Relaxed structures: CdHgZnTe3

One point defect at a time was put into CdHgZnTe3: Te vacancy (site 1 of 6); Te vacancy (site 6 of 6); Zn-on-Hg antisite (site 1 of 2). The perfect cell has 36 atoms. Its lattice was held, and the atoms relaxed.

CdHgZnTe3 (P3m1), relaxed in HSE06:
{"group": "P3m1", "cell": {"a": 4.543, "c": 22.283}, "sites": [["Cd", "1a", 0, 0, 0.4997], ["Cd", "1b", "1/3", "2/3", 0.3265], ["Hg", "1a", 0, 0, 0.9988], ["Hg", "1c", "2/3", "1/3", 0.672], ["Te", "1a", 0, 0, 0.3727], ["Te", "1a", 0, 0, 0.872], ["Te", "1b", "1/3", "2/3", 0.1993], ["Te", "1b", "1/3", "2/3", 0.7177], ["Te", "1c", "2/3", "1/3", 0.0448], ["Te", "1c", "2/3", "1/3", 0.5453], ["Zn", "1b", "1/3", "2/3", 0.8371], ["Zn", "1c", "2/3", "1/3", 0.1641]]}

CdHgZnTe3 (P3m1), relaxed in PBEsol:
{"group": "P3m1", "cell": {"a": 4.494, "c": 22.042}, "sites": [["Cd", "1a", 0, 0, 0.4993], ["Cd", "1b", "1/3", "2/3", 0.326], ["Hg", "1a", 0, 0, 0.9987], ["Hg", "1c", "2/3", "1/3", 0.6719], ["Te", "1a", 0, 0, 0.3724], ["Te", "1a", 0, 0, 0.8716], ["Te", "1b", "1/3", "2/3", 0.1988], ["Te", "1b", "1/3", "2/3", 0.7185], ["Te", "1c", "2/3", "1/3", 0.0455], ["Te", "1c", "2/3", "1/3", 0.5451], ["Zn", "1b", "1/3", "2/3", 0.8376], ["Zn", "1c", "2/3", "1/3", 0.1645]]}

A neutral Te vacancy (site 1 of 6) in CdHgZnTe3 (P3m1), 36-atom cell, relaxed in HSE06:
35
Lattice="6.8146 -3.9344 0 0 -7.8688 0 0 0 -22.2826" pbc="T T T"
Hg 0.892 -0.515 -20.717
Te 4.572 -7.834 -19.64
Te 2.256 -3.977 -19.64
Zn 2.535 -1.463 -18.784
Zn 6.811 -8.381 -18.442
Zn 3.849 -5.642 -18.442
Te 2.118 -1.223 -16.157
Te 6.756 -9.209 -15.988
Te 4.538 -5.181 -15.988
Hg 4.319 -2.493 -15.03
Hg 6.792 -6.604 -14.947
Hg 2.3 -6.515 -14.947
Te 2.233 -6.545 -12.165
Te 6.784 -6.531 -12.165
Te 4.498 -2.597 -12.223
Cd 4.512 -7.863 -11.134
Cd 2.251 -3.91 -11.134
Cd 6.76 -3.903 -11.131
Te 4.536 -7.862 -8.333
Te 2.262 -3.932 -8.333
Te 6.801 -3.927 -8.323
Cd 6.805 -9.17 -7.26
Cd 4.53 -5.243 -7.26
Cd 2.271 -1.311 -7.274
Te 4.525 -5.266 -4.454
Te 0.008 -5.221 -4.454
Te 2.314 -1.336 -4.465
Zn 2.235 -6.6 -3.635
Zn 4.601 -2.656 -3.583
Zn 0.018 -2.571 -3.635
Te 2.081 -6.688 -0.987
Te 0.018 -2.393 -0.987
Te 4.822 -2.784 -0.95
Hg 4.559 -7.91 -0.71
Hg 2.316 -3.928 -0.71

A neutral Te vacancy (site 1 of 6) in CdHgZnTe3 (P3m1), 36-atom cell, relaxed in PBEsol:
35
Lattice="6.7405 -3.8917 0 0 -7.7833 0 0 0 -22.0416" pbc="T T T"
Hg 0.952 -0.55 -20.597
Te 4.53 -7.76 -19.474
Te 2.245 -3.935 -19.474
Zn 2.462 -1.422 -18.643
Zn 3.81 -5.594 -18.274
Zn 0.009 -4.395 -18.274
Te 2.068 -1.194 -16.043
Te 6.674 -9.116 -15.848
Te 4.491 -5.114 -15.848
Hg 4.243 -2.45 -14.899
Hg 6.714 -6.533 -14.806
Hg 2.274 -6.44 -14.806
Te 4.445 -2.567 -12.104
Te 2.206 -6.474 -12.034
Te 6.71 -6.457 -12.034
Cd 4.462 -7.778 -11.012
Cd 2.226 -3.867 -11.012
Cd 6.679 -3.856 -11.002
Te 4.488 -7.775 -8.229
Te 2.237 -3.891 -8.229
Te 6.727 -3.884 -8.212
Cd 6.73 -9.068 -7.157
Cd 4.478 -5.186 -7.157
Cd 2.25 -1.299 -7.172
Te 0.008 -5.163 -4.368
Te 4.475 -5.209 -4.368
Te 2.296 -1.325 -4.381
Zn 2.218 -6.527 -3.581
Zn 0.021 -2.549 -3.581
Zn 4.548 -2.626 -3.509
Te 2.025 -6.624 -0.957
Te 0.008 -2.334 -0.957
Te 4.824 -2.785 -0.904
Hg 4.5 -7.839 -0.626
Hg 2.298 -3.87 -0.626

A neutral Te vacancy (site 1 of 6) in CdHgZnTe3 (P3m1), 36-atom cell, relaxed in r2SCAN:
35
Lattice="6.8 -3.926 0 0 -7.852 0 0 0 -22.2748" pbc="T T T"
Hg 0.876 -0.506 -20.624
Te 4.568 -7.815 -19.651
Te 2.252 -3.974 -19.651
Zn 2.563 -1.48 -18.782
Zn 6.799 -8.352 -18.449
Zn 3.833 -5.638 -18.449
Te 2.097 -1.211 -16.189
Te 6.743 -9.217 -16.022
Te 4.554 -5.157 -16.022
Hg 6.782 -6.626 -14.955
Hg 2.33 -6.487 -14.955
Hg 4.281 -2.471 -15.029
Te 2.234 -6.533 -12.168
Te 6.774 -6.52 -12.168
Te 4.493 -2.594 -12.224
Cd 4.506 -7.849 -11.124
Cd 2.25 -3.904 -11.124
Cd 6.751 -3.898 -11.122
Te 4.526 -7.845 -8.324
Te 2.257 -3.923 -8.324
Te 6.787 -3.919 -8.314
Cd 6.789 -9.149 -7.239
Cd 4.518 -5.231 -7.239
Cd 2.267 -1.309 -7.249
Te 4.511 -5.255 -4.433
Te 0.006 -5.205 -4.433
Te 2.31 -1.334 -4.441
Zn 2.225 -6.584 -3.617
Zn 4.594 -2.653 -3.566
Zn 0.015 -2.561 -3.617
Te 2.043 -6.679 -0.985
Te 0.006 -2.356 -0.985
Te 4.826 -2.786 -0.944
Hg 4.536 -7.889 -0.744
Hg 2.3 -3.91 -0.744

A neutral Te vacancy (site 6 of 6) in CdHgZnTe3 (P3m1), 36-atom cell, relaxed in HSE06:
{"group": "P31m", "cell": {"a": 7.869, "c": 22.283}, "sites": [["Cd", "3c", 0, 0.3356, 0.6753], ["Cd", "3c", 0, 0.6687, 0.5005], ["Hg", "1a", 0, 0, 0.3242], ["Hg", "2b", "1/3", "2/3", 0.3281], ["Hg", "3c", 0, 0.7558, 0.9961], ["Te", "1a", 0, 0, 0.4531], ["Te", "2b", "1/3", "2/3", 0.4555], ["Te", "2b", "1/3", "2/3", 0.9635], ["Te", "3c", 0, 0.3351, 0.804], ["Te", "3c", 0, 0.3361, 0.2811], ["Te", "3c", 0, 0.6681, 0.6289], ["Te", "3c", 0, 0.6711, 0.125], ["Zn", "1a", 0, 0, 0.8163], ["Zn", "2b", "1/3", "2/3", 0.8468], ["Zn", "3c", 0, 0.3312, 0.1605]]}

A neutral Te vacancy (site 6 of 6) in CdHgZnTe3 (P3m1), 36-atom cell, relaxed in PBEsol:
{"group": "P31m", "cell": {"a": 7.783, "c": 22.042}, "sites": [["Cd", "3c", 0, 0.3346, 0.3228], ["Cd", "3c", 0, 0.6697, 0.4986], ["Hg", "1a", 0, 0, 0.6775], ["Hg", "2b", "1/3", "2/3", 0.6718], ["Hg", "3c", 0, 0.7644, 0.0062], ["Te", "1a", 0, 0, 0.5479], ["Te", "2b", "1/3", "2/3", 0.035], ["Te", "2b", "1/3", "2/3", 0.5443], ["Te", "3c", 0, 0.3356, 0.194], ["Te", "3c", 0, 0.3373, 0.7211], ["Te", "3c", 0, 0.6676, 0.3702], ["Te", "3c", 0, 0.6713, 0.8767], ["Zn", "1a", 0, 0, 0.1801], ["Zn", "2b", "1/3", "2/3", 0.152], ["Zn", "3c", 0, 0.3323, 0.8415]]}

A neutral Te vacancy (site 6 of 6) in CdHgZnTe3 (P3m1), 36-atom cell, relaxed in r2SCAN:
{"group": "P31m", "cell": {"a": 7.852, "c": 22.275}, "sites": [["Cd", "3c", 0, 0.33, 0.4989], ["Cd", "3c", 0, 0.6648, 0.3233], ["Hg", "1a", 0, 0, 0.6778], ["Hg", "2b", "1/3", "2/3", 0.6716], ["Hg", "3c", 0, 0.2355, 0.0053], ["Te", "1a", 0, 0, 0.5479], ["Te", "2b", "1/3", "2/3", 0.0361], ["Te", "2b", "1/3", "2/3", 0.5441], ["Te", "3c", 0, 0.329, 0.8758], ["Te", "3c", 0, 0.3321, 0.3704], ["Te", "3c", 0, 0.6626, 0.7207], ["Te", "3c", 0, 0.6653, 0.1945], ["Zn", "1a", 0, 0, 0.1824], ["Zn", "2b", "1/3", "2/3", 0.1522], ["Zn", "3c", 0, 0.6688, 0.8407]]}

A neutral Zn-on-Hg antisite (site 1 of 2) in CdHgZnTe3 (P3m1), 36-atom cell, relaxed in HSE06:
{"group": "P31m", "cell": {"a": 7.869, "c": 22.283}, "sites": [["Cd", "1a", 0, 0, 0.5004], ["Cd", "2b", "1/3", "2/3", 0.5003], ["Cd", "3c", 0, 0.6662, 0.6746], ["Hg", "2b", "1/3", "2/3", 0.0004], ["Hg", "3c", 0, 0.3343, 0.3271], ["Te", "1a", 0, 0, 0.1214], ["Te", "1a", 0, 0, 0.6281], ["Te", "2b", "1/3", "2/3", 0.1275], ["Te", "2b", "1/3", "2/3", 0.6277], ["Te", "3c", 0, 0.3189, 0.958], ["Te", "3c", 0, 0.3334, 0.4541], ["Te", "3c", 0, 0.6646, 0.8022], ["Te", "3c", 0, 0.6679, 0.2808], ["Zn", "1a", 0, 0, 0.0004], ["Zn", "3c", 0, 0.3306, 0.8382], ["Zn", "3c", 0, 0.6693, 0.161]]}

A neutral Zn-on-Hg antisite (site 1 of 2) in CdHgZnTe3 (P3m1), 36-atom cell, relaxed in PBEsol:
{"group": "P31m", "cell": {"a": 7.783, "c": 22.042}, "sites": [["Cd", "1a", 0, 0, 0.499], ["Cd", "2b", "1/3", "2/3", 0.4993], ["Cd", "3c", 0, 0.666, 0.3248], ["Hg", "2b", "1/3", "2/3", 0.9998], ["Hg", "3c", 0, 0.3346, 0.673], ["Te", "1a", 0, 0, 0.3714], ["Te", "1a", 0, 0, 0.8791], ["Te", "2b", "1/3", "2/3", 0.3719], ["Te", "2b", "1/3", "2/3", 0.8722], ["Te", "3c", 0, 0.3175, 0.0424], ["Te", "3c", 0, 0.3334, 0.5457], ["Te", "3c", 0, 0.6644, 0.1971], ["Te", "3c", 0, 0.6682, 0.7201], ["Zn", "1a", 0, 0, 0.9998], ["Zn", "3c", 0, 0.3304, 0.1619], ["Zn", "3c", 0, 0.6696, 0.8397]]}

A neutral Zn-on-Hg antisite (site 1 of 2) in CdHgZnTe3 (P3m1), 36-atom cell, relaxed in r2SCAN:
{"group": "P31m", "cell": {"a": 7.852, "c": 22.275}, "sites": [["Cd", "1a", 0, 0, 0.4992], ["Cd", "2b", "1/3", "2/3", 0.4994], ["Cd", "3c", 0, 0.334, 0.3247], ["Hg", "2b", "1/3", "2/3", 0.9997], ["Hg", "3c", 0, 0.665, 0.6731], ["Te", "1a", 0, 0, 0.3715], ["Te", "1a", 0, 0, 0.8792], ["Te", "2b", "1/3", "2/3", 0.372], ["Te", "2b", "1/3", "2/3", 0.8723], ["Te", "3c", 0, 0.3315, 0.7204], ["Te", "3c", 0, 0.3357, 0.197], ["Te", "3c", 0, 0.6666, 0.5459], ["Te", "3c", 0, 0.683, 0.0423], ["Zn", "1a", 0, 0, 0.9997], ["Zn", "3c", 0, 0.3305, 0.8396], ["Zn", "3c", 0, 0.6699, 0.1615]]}
